Relaxed structures: ZrPtS2Se2

A uniaxial stress strained a sheet of ZrPtS2Se2 in its plane, at right angles to a shortest lattice vector. Positive strain is tensile. The atoms and the rest of the lattice relaxed, so that the only stress is the imposed one.

A sheet of ZrPtS2Se2, relaxed in PBE (VASP):
6
Lattice="0 3.693 0 -6.0496 0 0 0 0 16.3199" pbc="T T F"
S -5.071 0 6.51
S -1.826 1.846 6.982
Zr -4.269 1.846 8.004
Pt -0.877 0 8.234
Se -2.988 0 9.626
Se -0.093 1.846 9.824

A sheet of ZrPtS2Se2, +0.75% uniaxial strain in its plane, at right angles to a shortest lattice vector, relaxed in PBE (VASP):
6
Lattice="0 3.6878 0 -6.0954 0 0 0 0 16.3199" pbc="T T F"
S -5.118 0 6.516
S -1.846 1.844 6.987
Zr -4.299 1.844 8.005
Pt -0.887 0 8.234
Se -3.003 0 9.619
Se -0.087 1.844 9.82

A sheet of ZrPtS2Se2, +1.5% uniaxial strain in its plane, at right angles to a shortest lattice vector, relaxed in PBE (VASP):
6
Lattice="0 3.6831 0 -6.1408 0 0 0 0 16.3199" pbc="T T F"
S -5.163 0 6.522
S -1.865 1.842 6.992
Zr -4.327 1.842 8.005
Pt -0.897 0 8.234
Se -3.018 0 9.613
Se -0.082 1.842 9.815

A sheet of ZrPtS2Se2, +3% uniaxial strain in its plane, at right angles to a shortest lattice vector, relaxed in PBE (VASP):
6
Lattice="0 3.6749 0 -6.2315 0 0 0 0 16.3199" pbc="T T F"
S -5.255 0 6.536
S -1.903 1.837 7
Zr -4.382 1.837 8.006
Pt -0.919 0 8.234
Se -3.049 0 9.602
Se -0.071 1.837 9.803

A sheet of ZrPtS2Se2, +3% uniaxial strain in its plane, at right angles to a shortest lattice vector, other dimensions held, relaxed in PBE (VASP):
6
Lattice="0 3.6928 0 -6.2315 0 0 0 0 16.3199" pbc="T T F"
S -5.253 0 6.541
S -1.9 1.846 7.005
Zr -4.381 1.846 8.003
Pt -0.919 0 8.235
Se -3.052 0 9.6
Se -0.074 1.846 9.797
